Monoclinic Ba2ULi2S5 from first principles

This crystal was built from Ba2UCu2S5 (C2/m) by replacing Cu by Li.

The geometry is from PBEsol (our DFT code, 420 eV cutoff) under symmetry constraints. Single-point runs followed with the hybrid HSE06 (VASP).

Computing times, on virtual CPUs of a shared AMD EPYC server
Method | k-points | One run
PBEsol (our DFT code) | 6×6×6 | 1.8 min on 1 CPU
r2SCAN (our DFT code) | 6×6×6 | 59 s on 6 CPUs
HSE06 (VASP) | 4×4×4 | not given
One run is the wall time to compute the 10-atom cell from scratch, at fixed geometry with those k-points, plus any analysis of its bands, orbitals and charges, which differs between methods.

The formation energy's elemental references include the S8 molecule. In compounds of U, Np and Pu the orbital moment opposes the spin and is usually the larger, so a spin moment doesn't compare with a measured moment. Spin-orbit coupling is strong in a 5f shell, and a method leaves it out unless its name or settings say otherwise. Spin-orbit coupling splits 5f bands by about 1 eV, so the gaps, masses and densities of states of a method without it are rough. PBEsol: Without a Hubbard U, the 5f levels lie too near the Fermi level, and PBEsol's volumes for magnetic 5f compounds are typically 4 to 5% below the measured ones. HSE06: A partly filled 5f shell can settle in one of several states, which need not be the lowest, nor the same in every cell. Bulk Ba2ULi2S5 was computed with parallel spins. At its relaxed geometry under PBEsol, the lower of two antiparallel starts ends within 15 meV per magnetic atom, so the true order is left open.

The crystal is monoclinic (C2/m). Its primitive cell in fractional coordinates:
a, b, c = 4.092, 7.084, 8.935 Å; α, β, γ = 72.77°, 103.24°, 106.79°
S 0.6038 0.273 0.9346
S 0.8415 0.9796 0.7035
S 0.3962 0.727 0.0654
S 0.5 0.5 0.5
S 0.1585 0.0204 0.2965
Li 0.4242 0.1766 0.6718
Li 0.5758 0.8234 0.3282
Ba 0.8296 0.3815 0.2777
Ba 0.1704 0.6185 0.7223
U 0 0 0

Band gap (eV): PBEsol gives 0.00, HSE06 gives 1.72
Formation energy (eV/atom): PBEsol gives −1.725
Spin moment per atom (μB): PBEsol gives 0.20, HSE06 gives 0.20
Volume per atom (Å³): PBEsol gives 23.39

It has no band gap in PBEsol.

At 0 K, PBEsol finds no imaginary vibration at the zone centre.